Relaxed structures: LiCe2O3H

Films of LiCe2O3H with (100) faces were cut to different thicknesses. Each has the bulk's composition, and bare surfaces. The in-plane lattice was held at the bulk's, and all atoms relaxed.

LiCe2O3H (Immm), spin-polarized, relaxed in PBEsol:
{"group": "Immm", "cell": {"a": 3.447, "b": 3.677, "c": 12.397}, "sites": [["Ce", "4i", 0, 0, 0.3617], ["H", "2b", 0, 0.5, 0.5], ["Li", "2a", 0, 0, 0], ["O", "2d", 0, 0.5, 0], ["O", "4i", 0, 0, 0.1754]]}

The (100) surface of LiCe2O3H (Immm), 3.4 Å film, spin-polarized, relaxed in PBEsol:
14
Lattice="3.6771 0 0 0 12.3969 0 0 0 14.7233" pbc="T T F"
H 0 0 5.888
Li 1.839 6.198 6.122
O 0 6.198 6.602
Ce 1.839 1.704 6.735
Ce 1.839 10.693 6.735
O 1.839 3.975 6.83
O 1.839 8.422 6.83
O 0 2.224 7.893
O 0 10.173 7.893
Ce 0 4.494 7.988
Ce 0 7.902 7.988
O 1.839 0 8.121
Li 0 0 8.601
H 1.839 6.198 8.835

The (100) surface of LiCe2O3H (Immm), 5.2 Å film, spin-polarized, relaxed in PBEsol:
21
Lattice="3.6771 0 0 0 12.3969 0 0 0 16.4467" pbc="T T F"
H 0 0 6.03
Li 1.839 6.198 6.3
Ce 1.839 1.762 6.607
Ce 1.839 10.635 6.607
O 1.839 3.809 6.764
O 0 6.198 6.754
O 1.839 8.588 6.764
Li 0 0 8.223
O 1.839 0 8.223
O 0 2.021 8.223
Ce 0 4.541 8.223
H 1.839 6.198 8.223
Ce 0 7.856 8.223
O 0 10.376 8.223
O 1.839 3.809 9.683
O 0 6.198 9.692
O 1.839 8.588 9.683
Ce 1.839 1.762 9.84
Ce 1.839 10.635 9.84
Li 1.839 6.198 10.147
H 0 0 10.416

The (100) surface of LiCe2O3H (Immm), 6.9 Å film, spin-polarized, relaxed in PBEsol:
28
Lattice="3.6771 0 0 0 12.3969 0 0 0 18.17" pbc="T T F"
H 0 0 6.075
Li 1.839 6.198 6.143
O 0 6.198 6.583
Ce 1.839 1.716 6.682
Ce 1.839 10.681 6.682
O 1.839 3.86 6.787
O 1.839 8.537 6.787
Ce 0 4.523 8.04
Ce 0 7.874 8.04
O 0 2.114 8.118
O 0 10.283 8.118
H 1.839 6.198 8.173
Li 0 0 8.28
O 1.839 0 8.254
O 0 6.198 9.916
Li 1.839 6.198 9.89
H 0 0 9.997
Ce 1.839 1.676 10.13
O 1.839 4.084 10.052
O 1.839 8.313 10.052
Ce 1.839 10.721 10.13
O 0 2.338 11.383
O 0 10.059 11.383
Ce 0 4.482 11.488
Ce 0 7.915 11.488
O 1.839 0 11.587
Li 0 0 12.027
H 1.839 6.198 12.095

The (100) surface of LiCe2O3H (Immm), 8.6 Å film, spin-polarized, relaxed in PBEsol:
35
Lattice="3.6771 0 0 0 12.3969 0 0 0 19.8933" pbc="T T F"
H 0 0 6.038
Li 1.839 6.198 6.254
Ce 1.839 1.759 6.628
Ce 1.839 10.638 6.628
O 0 6.198 6.701
O 1.839 3.86 6.819
O 1.839 8.537 6.819
Li 0 0 8.193
O 1.839 0 8.181
O 0 2.091 8.182
Ce 0 4.527 8.159
H 1.839 6.198 8.224
Ce 0 7.87 8.159
O 0 10.305 8.182
H 0 0 9.947
Ce 1.839 1.733 9.947
O 1.839 3.968 9.947
O 0 6.198 9.947
Li 1.839 6.198 9.947
O 1.839 8.429 9.947
Ce 1.839 10.664 9.947
Li 0 0 11.7
O 1.839 0 11.712
O 0 2.091 11.712
Ce 0 4.527 11.735
H 1.839 6.198 11.669
Ce 0 7.87 11.735
O 0 10.305 11.712
O 1.839 3.86 13.075
O 1.839 8.537 13.075
O 0 6.198 13.192
Ce 1.839 1.759 13.265
Ce 1.839 10.638 13.265
Li 1.839 6.198 13.64
H 0 0 13.855
